Relaxed structures: LiBeAs

One point defect at a time was put into LiBeAs: Be-on-Li antisite; Be vacancy; As vacancy. The perfect cell has 72 atoms. Its lattice was held, and the atoms relaxed.

LiBeAs (P63mc), relaxed in PBEsol:
{"group": "P6_3mc", "cell": {"a": 3.838, "c": 6.175}, "sites": [["As", "2b", "1/3", "2/3", 0.7121], ["Be", "2b", "1/3", "2/3", 0.3216], ["Li", "2a", 0, 0, 0.001]]}

A neutral Be-on-Li antisite in LiBeAs (P63mc), 72-atom cell, spin-polarized, relaxed in r2SCAN:
{"group": "R3", "cell": {"a": 13.352, "c": 18.732}, "sites": [["As", "9b", 0.0001, 0.1639, 0.0699], ["As", "9b", 0.0002, 0.6676, 0.0688], ["As", "9b", 0.0003, 0.3335, 0.5701], ["As", "9b", 0.0006, 0.8341, 0.5696], ["As", "9b", 0.0007, 0.1677, 0.7361], ["As", "9b", 0.1645, 0.6668, 0.5682], ["As", "9b", 0.1664, 0.499, 0.0694], ["As", "9b", 0.1665, 0.6673, 0.9033], ["Be", "3a", 0, 0, 0.0328], ["Be", "9b", 0, 0.146, 0.945], ["Be", "9b", 0.0002, 0.8329, 0.4393], ["Be", "9b", 0.0002, 0.6672, 0.6061], ["Be", "9b", 0.0004, 0.3367, 0.1089], ["Be", "9b", 0.0009, 0.1682, 0.2726], ["Be", "9b", 0.1655, 0.6668, 0.7753], ["Be", "9b", 0.1659, 0.6668, 0.4391], ["Be", "9b", 0.1664, 0.499, 0.2723], ["Li", "3a", 0, 0, 0.1746], ["Li", "3a", 0, 0, 0.3339], ["Li", "3a", 0, 0, 0.4998], ["Li", "3a", 0, 0, 0.6664], ["Li", "3a", 0, 0, 0.8345], ["Li", "9b", 0.0022, 0.4999, 0.501], ["Li", "9b", 0.0026, 0.4991, 0.6632], ["Li", "9b", 0.1652, 0.3355, 0.6634], ["Li", "9b", 0.1656, 0.8322, 0.5014], ["Li", "9b", 0.167, 0.334, 0.3334], ["Li", "9b", 0.1673, 0.8322, 0.1687]]}

A neutral Be-on-Li antisite in LiBeAs (P63mc), 72-atom cell, spin-polarized, relaxed in PBEsol:
{"group": "R3", "cell": {"a": 13.296, "c": 18.524}, "sites": [["As", "9b", 0.0001, 0.3316, 0.904], ["As", "9b", 0.0002, 0.8338, 0.5701], ["As", "9b", 0.0003, 0.6675, 0.0693], ["As", "9b", 0.0008, 0.1676, 0.7364], ["As", "9b", 0.1636, 0, 0.0705], ["As", "9b", 0.1645, 0.6668, 0.5687], ["As", "9b", 0.1662, 0.499, 0.0699], ["As", "9b", 0.1665, 0.6669, 0.9039], ["Be", "3a", 0, 0, 0.0262], ["Be", "9b", 0, 0.1497, 0.9441], ["Be", "9b", 0.0002, 0.8325, 0.1087], ["Be", "9b", 0.0004, 0.1679, 0.2731], ["Be", "9b", 0.0004, 0.6668, 0.2728], ["Be", "9b", 0.0027, 0.3335, 0.442], ["Be", "9b", 0.1661, 0.4992, 0.2728], ["Be", "9b", 0.1662, 0.667, 0.4394], ["Be", "9b", 0.1663, 0.6667, 0.1065], ["Li", "3a", 0, 0, 0.1722], ["Li", "3a", 0, 0, 0.3335], ["Li", "3a", 0, 0, 0.4996], ["Li", "3a", 0, 0, 0.6661], ["Li", "3a", 0, 0, 0.8352], ["Li", "9b", 0.0004, 0.5015, 0.1673], ["Li", "9b", 0.0015, 0.5006, 0.5002], ["Li", "9b", 0.0023, 0.4996, 0.6637], ["Li", "9b", 0.1662, 0.3353, 0.6638], ["Li", "9b", 0.167, 0.833, 0.333], ["Li", "9b", 0.1672, 0.3348, 0.1682]]}

A neutral Be vacancy in LiBeAs (P63mc), 72-atom cell, relaxed in r2SCAN:
{"group": "R3", "cell": {"a": 13.352, "c": 18.732}, "sites": [["As", "3a", 0, 0, 0.2493], ["As", "3a", 0, 0, 0.5713], ["As", "3a", 0, 0, 0.9055], ["As", "9b", 0.0002, 0.668, 0.0704], ["As", "9b", 0.0003, 0.1749, 0.0684], ["As", "9b", 0.0005, 0.5004, 0.2375], ["As", "9b", 0.0014, 0.1668, 0.4065], ["As", "9b", 0.0022, 0.5021, 0.9038], ["As", "9b", 0.1657, 0.0011, 0.738], ["As", "9b", 0.1677, 0.8311, 0.9031], ["Be", "3a", 0, 0, 0.441], ["Be", "3a", 0, 0, 0.7741], ["Be", "9b", 0.0004, 0.1657, 0.2742], ["Be", "9b", 0.0013, 0.6679, 0.9399], ["Be", "9b", 0.0014, 0.1714, 0.9411], ["Be", "9b", 0.0016, 0.5, 0.7737], ["Be", "9b", 0.1657, 0.8321, 0.4405], ["Be", "9b", 0.1669, 0.4989, 0.2734], ["Be", "9b", 0.1672, 0.335, 0.7734], ["Li", "9b", 0.0001, 0.3334, 0.8334], ["Li", "9b", 0.0011, 0.8329, 0.6677], ["Li", "9b", 0.0011, 0.3384, 0.0026], ["Li", "9b", 0.0019, 0.8343, 0.8356], ["Li", "9b", 0.1321, 0.1315, 0.1535], ["Li", "9b", 0.1605, 0.1598, 0.0032], ["Li", "9b", 0.1665, 0.1654, 0.3351], ["Li", "9b", 0.1665, 0.6681, 0.1679]]}

A neutral Be vacancy in LiBeAs (P63mc), 72-atom cell, relaxed in PBEsol:
{"group": "R3", "cell": {"a": 13.296, "c": 18.524}, "sites": [["As", "3a", 0, 0, 0.2381], ["As", "3a", 0, 0, 0.572], ["As", "3a", 0, 0, 0.9168], ["As", "9b", 0.0001, 0.6678, 0.7375], ["As", "9b", 0.0003, 0.5002, 0.9045], ["As", "9b", 0.0003, 0.1737, 0.7355], ["As", "9b", 0.0011, 0.1669, 0.0734], ["As", "9b", 0.0024, 0.5024, 0.5706], ["As", "9b", 0.1658, 0.0009, 0.4049], ["As", "9b", 0.1676, 0.8309, 0.57], ["Be", "3a", 0, 0, 0.1075], ["Be", "3a", 0, 0, 0.4408], ["Be", "9b", 0.0001, 0.6657, 0.2735], ["Be", "9b", 0.0003, 0.1659, 0.9414], ["Be", "9b", 0.0015, 0.1708, 0.6076], ["Be", "9b", 0.0018, 0.5002, 0.4405], ["Be", "9b", 0.166, 0.8323, 0.1073], ["Be", "9b", 0.1667, 0.4987, 0.9401], ["Be", "9b", 0.1672, 0.3351, 0.4401], ["Li", "9b", 0.0002, 0.3335, 0.4995], ["Li", "9b", 0.0009, 0.833, 0.3338], ["Li", "9b", 0.001, 0.3374, 0.6687], ["Li", "9b", 0.0018, 0.8341, 0.5014], ["Li", "9b", 0.1335, 0.1328, 0.8212], ["Li", "9b", 0.1614, 0.1607, 0.669], ["Li", "9b", 0.1665, 0.6679, 0.834], ["Li", "9b", 0.1668, 0.1659, 0.0016]]}

A neutral As vacancy in LiBeAs (P63mc), 72-atom cell, spin-polarized, relaxed in r2SCAN:
{"group": "R3", "cell": {"a": 13.352, "c": 18.732}, "sites": [["As", "3a", 0, 0, 0.2357], ["As", "3a", 0, 0, 0.5685], ["As", "9b", 0.0002, 0.1659, 0.7348], ["As", "9b", 0.0002, 0.6672, 0.0695], ["As", "9b", 0.0003, 0.5006, 0.9025], ["As", "9b", 0.0013, 0.1676, 0.4033], ["As", "9b", 0.0044, 0.5025, 0.5696], ["As", "9b", 0.1656, 0.4974, 0.7369], ["As", "9b", 0.1679, 0.8298, 0.569], ["Be", "3a", 0, 0, 0.1064], ["Be", "3a", 0, 0, 0.4394], ["Be", "3a", 0, 0, 0.7557], ["Be", "9b", 0.0002, 0.1678, 0.6051], ["Be", "9b", 0.0003, 0.1673, 0.2731], ["Be", "9b", 0.0006, 0.6682, 0.9402], ["Be", "9b", 0.0059, 0.5057, 0.441], ["Be", "9b", 0.1564, 0.4891, 0.6132], ["Be", "9b", 0.1666, 0.8276, 0.4407], ["Be", "9b", 0.1668, 0.3336, 0.106], ["Li", "9b", 0.0002, 0.8697, 0.8464], ["Li", "9b", 0.0006, 0.3334, 0.5003], ["Li", "9b", 0.0009, 0.836, 0.0017], ["Li", "9b", 0.0016, 0.8331, 0.4994], ["Li", "9b", 0.0078, 0.3338, 0.3359], ["Li", "9b", 0.1654, 0.6667, 0.3333], ["Li", "9b", 0.1659, 0.6684, 0.833], ["Li", "9b", 0.1666, 0.6673, 0.0009]]}

A neutral As vacancy in LiBeAs (P63mc), 72-atom cell, spin-polarized, relaxed in PBEsol:
{"group": "R3", "cell": {"a": 13.296, "c": 18.524}, "sites": [["As", "3a", 0, 0, 0.2359], ["As", "3a", 0, 0, 0.903], ["As", "9b", 0.0001, 0.6659, 0.4035], ["As", "9b", 0.0014, 0.168, 0.0703], ["As", "9b", 0.003, 0.502, 0.2364], ["As", "9b", 0.1656, 0, 0.4039], ["As", "9b", 0.1661, 0.4978, 0.4035], ["As", "9b", 0.1663, 0.833, 0.9034], ["As", "9b", 0.1672, 0.8308, 0.2369], ["Be", "3a", 0, 0, 0.1059], ["Be", "3a", 0, 0, 0.4184], ["Be", "3a", 0, 0, 0.7732], ["Be", "9b", 0.0001, 0.1672, 0.94], ["Be", "9b", 0.0006, 0.6659, 0.2739], ["Be", "9b", 0.0045, 0.5052, 0.1082], ["Be", "9b", 0.1579, 0.4907, 0.278], ["Be", "9b", 0.1658, 0.8283, 0.108], ["Be", "9b", 0.1663, 0.3335, 0.7728], ["Be", "9b", 0.1666, 0.0003, 0.2718], ["Li", "9b", 0.0001, 0.3337, 0.8338], ["Li", "9b", 0.0005, 0.8314, 0.333], ["Li", "9b", 0.0007, 0.867, 0.5127], ["Li", "9b", 0.0008, 0.833, 0.1657], ["Li", "9b", 0.0011, 0.8367, 0.667], ["Li", "9b", 0.0069, 0.3351, 0.0013], ["Li", "9b", 0.1664, 0.6675, 0.4992], ["Li", "9b", 0.1669, 0.1662, 0.0001]]}
